Relaxed structures: Zr5Te4

Films of Zr5Te4 with (001) faces were cut to different thicknesses. Each has the bulk's composition, and bare surfaces. The in-plane lattice was held at the bulk's, and all atoms relaxed.

The (001) surface of Zr5Te4 (I4/m), 3.8 Å film, relaxed in r2SCAN:
18
Lattice="10.859 0 0 0 10.859 0 0 0 14.9017" pbc="T T F"
Te 4.22 2.417 5.857
Te 8.442 4.22 5.857
Te 2.417 6.639 5.857
Te 6.639 8.442 5.857
Zr 5.43 5.43 6.031
Zr 2.186 0.925 7.343
Zr 9.934 2.186 7.343
Zr 0.925 8.673 7.343
Zr 8.673 9.934 7.343
Zr 6.355 3.243 7.559
Zr 3.243 4.504 7.559
Zr 7.616 6.355 7.559
Zr 4.504 7.616 7.559
Zr 0 0 8.87
Te 7.847 1.21 9.045
Te 1.21 3.012 9.045
Te 9.649 7.847 9.045
Te 3.012 9.649 9.045

The (001) surface of Zr5Te4 (I4/m), 3.8 Å film, relaxed in PBEsol:
18
Lattice="10.7265 0 0 0 10.7265 0 0 0 14.9017" pbc="T T F"
Te 4.22 2.384 5.911
Te 8.342 4.22 5.911
Te 2.384 6.507 5.911
Te 6.507 8.342 5.911
Zr 5.363 5.363 5.992
Zr 2.12 0.938 7.293
Zr 9.789 2.12 7.293
Zr 0.938 8.606 7.293
Zr 8.606 9.789 7.293
Zr 6.301 3.243 7.608
Zr 3.243 4.426 7.608
Zr 7.484 6.301 7.608
Zr 4.426 7.484 7.608
Zr 0 0 8.91
Te 7.747 1.144 8.991
Te 1.144 2.979 8.991
Te 9.583 7.747 8.991
Te 2.979 9.583 8.991

The (001) surface of Zr5Te4 (I4/m), 5.7 Å film, relaxed in r2SCAN:
27
Lattice="10.859 0 0 0 10.859 0 0 0 16.8034" pbc="T T F"
Te 4.573 2.668 6.251
Te 8.191 4.573 6.251
Te 2.668 6.286 6.251
Te 6.286 8.191 6.251
Zr 5.43 5.43 6.689
Zr 2.019 1.491 6.866
Zr 9.368 2.019 6.866
Zr 1.491 8.84 6.866
Zr 8.84 9.368 6.866
Zr 0 0 8.402
Te 7.448 0.458 8.402
Zr 6.719 3.214 8.402
Te 0.458 3.411 8.402
Zr 3.214 4.14 8.402
Zr 7.645 6.719 8.402
Te 10.401 7.448 8.402
Zr 4.14 7.645 8.402
Te 3.411 10.401 8.402
Zr 2.019 1.491 9.937
Zr 9.368 2.019 9.937
Zr 1.491 8.84 9.937
Zr 8.84 9.368 9.937
Zr 5.43 5.43 10.114
Te 4.573 2.668 10.553
Te 8.191 4.573 10.553
Te 2.668 6.286 10.553
Te 6.286 8.191 10.553

The (001) surface of Zr5Te4 (I4/m), 5.7 Å film, relaxed in PBEsol:
27
Lattice="10.7265 0 0 0 10.7265 0 0 0 16.8034" pbc="T T F"
Te 4.543 2.604 6.305
Te 8.123 4.543 6.305
Te 2.604 6.184 6.305
Te 6.184 8.123 6.305
Zr 5.363 5.363 6.713
Zr 1.967 1.488 6.861
Zr 9.239 1.967 6.861
Zr 1.488 8.76 6.861
Zr 8.76 9.239 6.861
Zr 0 0 8.402
Te 7.353 0.416 8.402
Zr 6.642 3.167 8.402
Te 0.416 3.373 8.402
Zr 3.167 4.085 8.402
Zr 7.559 6.642 8.402
Te 10.311 7.353 8.402
Zr 4.085 7.559 8.402
Te 3.373 10.311 8.402
Zr 1.967 1.488 9.943
Zr 9.239 1.967 9.943
Zr 1.488 8.76 9.943
Zr 8.76 9.239 9.943
Zr 5.363 5.363 10.09
Te 4.543 2.604 10.498
Te 8.123 4.543 10.498
Te 2.604 6.184 10.498
Te 6.184 8.123 10.498

The (001) surface of Zr5Te4 (I4/m), 7.6 Å film, relaxed in r2SCAN:
36
Lattice="10.859 0 0 0 10.859 0 0 0 18.705" pbc="T T F"
Te 4.644 2.589 6.238
Te 8.27 4.644 6.238
Te 2.589 6.215 6.238
Te 6.215 8.27 6.238
Zr 5.43 5.43 6.524
Zr 2.011 1.317 6.683
Zr 9.542 2.011 6.683
Zr 1.317 8.848 6.683
Zr 8.848 9.542 6.683
Te 7.74 0.583 8.41
Te 0.583 3.119 8.41
Zr 6.844 3.325 8.422
Zr 3.325 4.015 8.422
Zr 7.534 6.844 8.422
Zr 4.015 7.534 8.422
Te 10.276 7.74 8.41
Te 3.119 10.276 8.41
Zr 0 0 8.557
Zr 5.43 5.43 10.148
Zr 2.105 1.415 10.283
Zr 9.444 2.105 10.283
Te 4.847 2.311 10.295
Te 8.548 4.847 10.295
Te 2.311 6.012 10.295
Te 6.012 8.548 10.295
Zr 1.415 8.754 10.283
Zr 8.754 9.444 10.283
Zr 6.747 3.418 12.023
Zr 3.418 4.112 12.023
Zr 7.441 6.747 12.023
Zr 4.112 7.441 12.023
Zr 0 0 12.181
Te 8.018 0.785 12.467
Te 0.785 2.841 12.467
Te 10.074 8.018 12.467
Te 2.841 10.074 12.467

The (001) surface of Zr5Te4 (I4/m), 7.6 Å film, relaxed in PBEsol:
36
Lattice="10.7265 0 0 0 10.7265 0 0 0 18.705" pbc="T T F"
Te 4.641 2.527 6.331
Te 8.199 4.641 6.331
Te 2.527 6.085 6.331
Te 6.085 8.199 6.331
Zr 5.363 5.363 6.563
Zr 1.993 1.334 6.729
Zr 9.392 1.993 6.729
Zr 1.334 8.733 6.729
Zr 8.733 9.392 6.729
Te 7.607 0.559 8.417
Te 0.559 3.12 8.417
Te 10.167 7.607 8.417
Te 3.12 10.167 8.417
Zr 0 0 8.534
Zr 6.767 3.29 8.453
Zr 3.29 3.96 8.453
Zr 7.436 6.767 8.453
Zr 3.96 7.436 8.453
Zr 5.363 5.363 10.171
Zr 2.073 1.403 10.252
Zr 9.323 2.073 10.252
Te 4.804 2.244 10.288
Te 8.483 4.804 10.288
Te 2.244 5.922 10.288
Te 5.922 8.483 10.288
Zr 1.403 8.654 10.252
Zr 8.654 9.323 10.252
Zr 6.697 3.37 11.976
Zr 3.37 4.029 11.976
Zr 7.356 6.697 11.976
Zr 4.029 7.356 11.976
Zr 0 0 12.142
Te 7.891 0.722 12.374
Te 0.722 2.836 12.374
Te 10.005 7.891 12.374
Te 2.836 10.005 12.374
